Relaxed structures: TiSnTaS6

One point defect at a time was put into TiSnTaS6: S vacancy (next to 1 Ta and 2 Ti); S interstitial. The perfect cell has 27 atoms. Its lattice was held, and the atoms relaxed.

A neutral S vacancy (next to 1 Ta and 2 Ti) in TiSnTaS6 (Cm), 27-atom cell, relaxed in r2SCAN+D3(BJ):
26
Lattice="6.5779 -5.2187 0.1177 6.5779 5.2187 0.1177 -2.3511 0 8.1331" pbc="T T T"
Sn 6.422 -1.787 0.151
Sn 6.422 1.787 0.151
S 8.473 0 0.357
S 8.292 -3.467 0.541
S 8.292 3.467 0.541
S -0.276 0 2.585
Ta 8.114 0 2.557
S 6.39 -1.677 2.771
S 6.39 1.677 2.771
Ta 1.532 -1.629 2.93
Ta 1.532 1.629 2.93
S 3.292 0 2.953
S 9.748 -1.687 3.22
S 9.748 1.687 3.22
S 1.046 -1.8 5.279
Ti 2.694 0 5.339
S 1.046 1.8 5.279
Ti 2.986 -3.173 5.462
Ti 2.986 3.173 5.462
S 4.581 -1.622 5.714
S 4.581 1.622 5.714
S 10.858 0 5.77
S 2.308 -3.496 7.786
S 2.38 0 7.814
S 2.308 3.496 7.786
Sn 10.719 0 8.329

A neutral S vacancy (next to 1 Ta and 2 Ti) in TiSnTaS6 (Cm), 27-atom cell, relaxed in rVV10:
26
Lattice="6.5775 -5.3001 0.1871 6.5775 5.3001 0.1871 -2.2671 0 8.2414" pbc="T T T"
Sn 6.203 -1.775 0.312
Sn 6.203 1.775 0.312
S 8.354 -3.49 0.632
S 8.434 0 0.554
S 8.354 3.49 0.632
S -0.166 0 2.653
Ta 1.617 -1.757 2.814
Ta 8.24 0 2.768
Ta 1.617 1.757 2.814
S 6.485 -1.678 3.064
S 3.324 0 3.133
S 6.485 1.678 3.064
S 9.912 -1.742 3.324
S 9.912 1.742 3.324
S 1.171 -1.818 5.305
S 1.171 1.818 5.305
Ti 3.102 -3.272 5.578
Ti 2.71 0 5.622
Ti 3.102 3.272 5.578
S 4.621 -1.646 5.898
S 11.025 0 5.896
S 4.621 1.646 5.898
S 2.105 0 7.903
S 8.834 -1.684 7.958
S 8.834 1.684 7.958
Sn 10.778 0 8.537

A neutral S interstitial in TiSnTaS6 (Cm), 27-atom cell, relaxed in r2SCAN+D3(BJ):
28
Lattice="6.5779 -5.2187 0.1177 6.5779 5.2187 0.1177 -2.3511 0 8.1331" pbc="T T T"
S 8.377 3.479 0.446
S 8.321 -3.477 0.501
S 8.321 -0.003 0.501
S 4.807 3.479 0.454
S -0.284 -0.019 2.54
S 6.274 -1.74 2.661
S 6.294 1.758 2.658
Ta 1.476 -1.74 2.828
Ta 1.432 1.736 2.901
S 3.184 0.01 2.996
Ta 8.01 0.003 3.018
S 9.724 -1.74 3.078
S 9.762 1.729 3.114
S 0.877 1.564 5.126
S 0.973 -1.74 5.188
S 7.455 0.175 5.244
Ti 9.356 -1.74 5.392
Ti 2.712 -0.063 5.383
Ti 9.29 1.803 5.501
S 4.441 -1.74 5.653
S 4.369 1.788 5.671
S 10.947 -0.048 5.788
S 7.835 -1.74 7.116
S 2.36 -3.528 7.807
S 2.36 0.049 7.807
Sn 4.263 -5.171 8.203
Sn 4.116 -1.74 8.193
Sn 4.263 1.692 8.203

A neutral S interstitial in TiSnTaS6 (Cm), 27-atom cell, relaxed in rVV10:
28
Lattice="6.5775 -5.3001 0.1871 6.5775 5.3001 0.1871 -2.2671 0 8.2414" pbc="T T T"
S 4.82 3.533 0.516
S 8.365 -3.52 0.636
S 8.365 -0.014 0.636
S 8.461 3.533 0.561
S -0.278 -0.029 2.593
S 6.267 -1.767 2.832
S 6.3 1.795 2.78
Ta 1.494 -1.767 2.883
Ta 1.429 1.753 2.97
S 3.221 0.011 3.081
S 9.742 -1.767 3.212
Ta 8.006 0.014 3.157
S 9.799 1.756 3.269
S 0.907 1.593 5.24
S 0.998 -1.767 5.291
S 7.484 0.174 5.427
Ti 2.751 -0.075 5.515
Ti 9.466 -1.767 5.55
S 4.453 1.805 5.748
Ti 9.328 1.841 5.702
S 4.48 -1.767 5.766
S 11.031 -0.038 5.935
S 7.942 -1.767 7.319
S 2.39 -3.617 7.926
S 2.39 0.083 7.926
Sn 4.396 -5.248 8.342
Sn 4.396 1.715 8.342
Sn 4.152 -1.767 8.389
